Relaxed structures: GaAl4As3Sb2

One point defect at a time was put into GaAl4As3Sb2: Al vacancy (next to 2 As and 2 Sb); As-on-Al antisite (next to 2 As and 2 Sb); Al interstitial. The perfect cell has 30 atoms. Its lattice was held, and the atoms relaxed.

GaAl4As3Sb2 (Cm), relaxed in r2SCAN (VASP):
{"group": "Cm", "cell": {"a": 7.194, "b": 20.746, "c": 4.155, "beta": 125.28}, "sites": [["Al", "4b", 0.0164, 0.2931, 0.0164], ["Al", "4b", 0.4768, 0.4004, 0.9768], ["As", "2a", 0.2472, 0.5, 0.7472], ["As", "4b", 0.2514, 0.2993, 0.7514], ["Ga", "2a", 0.0115, 0.5, 0.0116], ["Sb", "4b", 0.251, 0.103, 0.751]]}

GaAl4As3Sb2 (Cm), relaxed in PBEsol (VASP):
{"group": "Cm", "cell": {"a": 7.187, "b": 20.727, "c": 4.152, "beta": 125.3}, "sites": [["Al", "4b", 0.0165, 0.2929, 0.0166], ["Al", "4b", 0.4772, 0.4005, 0.9771], ["As", "2a", 0.2459, 0.5, 0.7459], ["As", "4b", 0.2512, 0.2995, 0.7512], ["Ga", "2a", 0.0113, 0.5, 0.0114], ["Sb", "4b", 0.2515, 0.1031, 0.7515]]}

A neutral Al vacancy (next to 2 As and 2 Sb) in GaAl4As3Sb2 (Cm), 30-atom cell, relaxed in r2SCAN (VASP):
29
Lattice="-4.1552 0 -5.8722 -8.3103 0 5.8722 -2.0776 10.3732 -2.9361" pbc="T T T"
As -6.199 10.347 -7.27
Ga -8.389 10.317 -5.977
Al -4.133 2.053 -5.681
As -8.358 4.18 -4.459
As -4.135 4.162 -4.392
Sb -8.755 8.236 -4.383
Sb -4.13 8.238 -4.383
Al -6.266 4.281 -3.095
Al -10.366 4.35 -2.931
Al -6.408 8.306 -2.846
As -6.284 6.197 -1.553
Sb -6.305 2.123 -1.531
Sb -2.051 2.133 -1.466
As -10.358 6.344 -1.51
As -10.363 10.224 -1.529
Sb -10.344 2.112 -1.442
As -2.045 6.237 -1.424
Al -12.368 6.073 -0.104
Al -8.33 6.076 -0.117
Al -4.225 6.126 -0.136
Ga -12.364 10.367 -0.078
Ga -8.338 10.357 -0.091
Al -4.2 2.091 0.088
Al -8.292 2.029 0.282
As -4.213 0.021 1.405
As -8.275 4.194 1.509
Sb -7.906 8.244 1.494
Al -10.369 4.313 2.876
Al -10.222 8.304 3.097

A neutral Al vacancy (next to 2 As and 2 Sb) in GaAl4As3Sb2 (Cm), 30-atom cell, relaxed in PBEsol (VASP):
29
Lattice="-4.1524 0 -5.8656 -8.3047 0 5.8656 -2.0762 10.3637 -2.9328" pbc="T T T"
As -6.207 10.331 -7.251
Ga -8.381 10.296 -5.931
Al -4.134 2.043 -5.68
As -8.348 4.17 -4.439
As -4.127 4.167 -4.407
Sb -4.132 8.228 -4.398
Sb -8.759 8.232 -4.307
Al -6.25 4.29 -3.084
Al -10.36 4.364 -2.913
Al -6.391 8.303 -2.845
As -10.344 6.444 -1.581
As -10.353 10.128 -1.586
Sb -10.337 2.102 -1.453
Sb -6.298 2.127 -1.519
Sb -2.046 2.119 -1.484
As -6.269 6.207 -1.528
As -2.05 6.24 -1.419
Al -12.346 6.076 -0.139
Al -8.34 6.088 -0.118
Al -4.215 6.135 -0.1
Ga -12.351 10.347 -0.11
Ga -8.349 10.323 -0.09
Al -4.186 2.079 0.093
Al -8.289 2 0.292
As -4.202 0.011 1.435
As -8.272 4.186 1.497
Sb -7.908 8.232 1.53
Al -10.365 4.313 2.869
Al -10.237 8.298 3.075

A neutral As-on-Al antisite (next to 2 As and 2 Sb) in GaAl4As3Sb2 (Cm), 30-atom cell, relaxed in r2SCAN (VASP):
30
Lattice="-4.1552 0 -5.8722 -8.3103 0 5.8722 -2.0776 10.3732 -2.9361" pbc="T T T"
Al -4.149 2.065 -5.734
Sb -8.313 8.242 -4.465
As -4.148 0.003 -4.382
As -4.16 4.147 -4.391
As -8.315 4.158 -4.42
Sb -4.141 8.236 -4.431
Ga -6.25 0.027 -3.028
Al -10.379 4.215 -3.03
Al -6.239 4.279 -3.04
As -10.407 8.302 -2.752
Al -6.24 8.306 -2.818
Al -2.064 8.308 -2.792
Sb -10.376 2.105 -1.459
Sb -6.247 2.143 -1.472
Sb -2.076 2.151 -1.462
As -6.237 6.208 -1.502
As -2.072 6.213 -1.465
As -10.379 5.985 -1.394
Al -12.46 6.041 -0.082
Al -8.292 6.05 -0.106
Al -4.173 6.06 -0.118
Al -4.159 2.076 0.121
Al -8.314 2.168 0.148
Sb -8.34 8.237 1.384
As -4.16 0.004 1.458
As -8.308 0.185 1.529
As -8.296 4.212 1.494
Al -10.386 4.301 2.846
Ga -10.381 0.029 2.874
Ga -6.219 0.025 2.852

A neutral As-on-Al antisite (next to 2 As and 2 Sb) in GaAl4As3Sb2 (Cm), 30-atom cell, relaxed in PBEsol (VASP):
30
Lattice="-4.1524 0 -5.8656 -8.3047 0 5.8656 -2.0762 10.3637 -2.9328" pbc="T T T"
Al -4.145 2.062 -5.73
Sb -8.305 8.232 -4.469
As -4.145 0.005 -4.369
As -4.157 4.141 -4.385
As -8.308 4.152 -4.416
Sb -4.139 8.23 -4.423
Ga -6.247 0.027 -3.027
Al -10.37 4.223 -3.032
Al -6.237 4.276 -3.037
Al -6.239 8.303 -2.819
Al -2.061 8.304 -2.789
As -10.394 8.289 -2.748
Sb -10.368 2.113 -1.461
Sb -6.245 2.138 -1.473
Sb -2.074 2.15 -1.464
As -6.233 6.206 -1.501
As -2.072 6.211 -1.463
As -10.376 6.008 -1.397
Al -12.458 6.039 -0.079
Al -8.283 6.044 -0.107
Al -4.17 6.052 -0.121
Al -4.158 2.07 0.119
Al -8.309 2.151 0.149
Sb -8.33 8.226 1.385
As -4.16 0.003 1.464
As -8.302 0.16 1.537
As -8.291 4.2 1.491
Al -10.378 4.3 2.841
Ga -10.377 0.027 2.875
Ga -6.212 0.024 2.858

A neutral Al interstitial in GaAl4As3Sb2 (Cm), 30-atom cell, relaxed in r2SCAN (VASP):
31
Lattice="-4.1552 0 -5.8722 -8.3103 0 5.8722 -2.0776 10.3732 -2.9361" pbc="T T T"
Al -4.18 2.16 -5.719
As -4.311 0 -4.489
Sb -4.175 8.209 -4.455
As -8.303 4.155 -4.383
As -4.166 4.213 -4.359
Sb -8.324 8.228 -4.381
Ga -2.298 0 -3.132
Ga -6.253 0 -2.961
Al -10.379 4.304 -3.026
Al -6.244 4.308 -2.999
Al -2.102 8.213 -2.783
Al -6.223 8.277 -2.809
Al -10.37 8.301 -2.734
Sb -2.097 2.164 -1.519
Sb -6.247 2.145 -1.445
Sb -10.351 2.15 -1.439
As -10.376 6.192 -1.448
As -6.226 6.218 -1.447
As -2.088 6.16 -1.423
Al -12.457 6.045 -0.115
Al -8.301 6.07 -0.09
Al -4.166 6.065 -0.063
Al -4.145 2.096 0.128
Al -8.292 2.072 0.202
As -4.026 0 1.398
As -8.299 4.181 1.488
Sb -8.273 8.223 1.497
As -8.314 0 1.558
Ga -6.009 0 2.786
Al -10.38 4.328 2.821
Al -8.305 0 4.26

A neutral Al interstitial in GaAl4As3Sb2 (Cm), 30-atom cell, relaxed in PBEsol (VASP):
31
Lattice="-4.1524 0 -5.8656 -8.3047 0 5.8656 -2.0762 10.3637 -2.9328" pbc="T T T"
Al -4.208 2.238 -5.684
As -4.354 0 -4.57
Sb -4.161 8.226 -4.481
As -8.295 4.134 -4.372
Sb -8.319 8.226 -4.386
As -4.151 4.257 -4.305
Ga -2.309 0 -3.216
Ga -6.237 0 -2.971
Al -10.37 4.274 -3.016
Al -6.246 4.314 -2.982
Al -2.132 8.125 -2.751
Al -6.203 8.273 -2.822
Al -10.365 8.309 -2.729
Sb -6.243 2.137 -1.453
Sb -2.085 2.138 -1.548
As -10.355 6.188 -1.463
Sb -10.382 2.122 -1.427
As -2.075 6.107 -1.373
As -6.219 6.229 -1.44
Al -12.413 6.04 -0.11
Al -8.294 6.09 -0.083
Al -4.169 6.049 -0.049
Al -4.127 2.091 0.11
Al -8.289 2.055 0.204
As -4.008 0 1.384
As -8.279 4.176 1.47
Sb -8.306 8.242 1.506
As -8.266 0 1.594
Ga -5.987 0 2.782
Al -10.337 4.324 2.822
Al -8.361 0 4.325
